Relaxed structures: In2AsSb

Films of In2AsSb with (11-20) faces were cut to different thicknesses. Each has the bulk's composition, and bare surfaces. The in-plane lattice was held at the bulk's, and all atoms relaxed.

The (11-20) surface of In2AsSb (P3m1), 4.5 Å film, relaxed in PBE (Quantum ESPRESSO):
8
Lattice="7.4477 0 0 0 7.8309 0 0 0 15.2631" pbc="T T F"
Sb 1.068 6.639 6.074
As 4.81 1.198 6.378
In 3.639 6.821 7.268
In 7.256 1.004 7.351
In 7.256 4.92 7.912
In 3.639 2.905 7.995
As 4.81 5.113 8.885
Sb 1.068 2.723 9.189

The (11-20) surface of In2AsSb (P3m1), 6.8 Å film, relaxed in PBE (Quantum ESPRESSO):
12
Lattice="7.4477 0 0 0 7.8309 0 0 0 17.5261" pbc="T T F"
Sb 0.96 6.301 6.147
As 4.688 1.438 6.369
In 7.222 0.916 6.902
In 3.606 6.925 6.983
In 4.016 2.521 8.763
Sb 1.071 2.67 8.763
As 4.767 5.226 8.763
In 0.065 5.408 8.763
In 3.606 6.925 10.543
In 7.222 0.916 10.624
As 4.688 1.438 11.157
Sb 0.96 6.301 11.379

The (11-20) surface of In2AsSb (P3m1), 9.1 Å film, relaxed in PBE (Quantum ESPRESSO):
16
Lattice="7.4477 0 0 0 7.8309 0 0 0 19.7892" pbc="T T F"
Sb 0.961 6.375 6.052
As 4.675 1.383 6.448
In 7.192 0.878 7.049
In 3.535 6.919 7.12
In 0.008 5.327 8.552
In 3.945 2.576 8.733
Sb 1.032 2.658 8.84
As 4.748 5.208 8.78
Sb 1.032 6.574 10.949
As 4.748 1.293 11.009
In 3.945 6.491 11.057
In 0.008 1.411 11.237
In 3.535 3.003 12.669
In 7.192 4.794 12.74
As 4.675 5.298 13.341
Sb 0.961 2.459 13.737
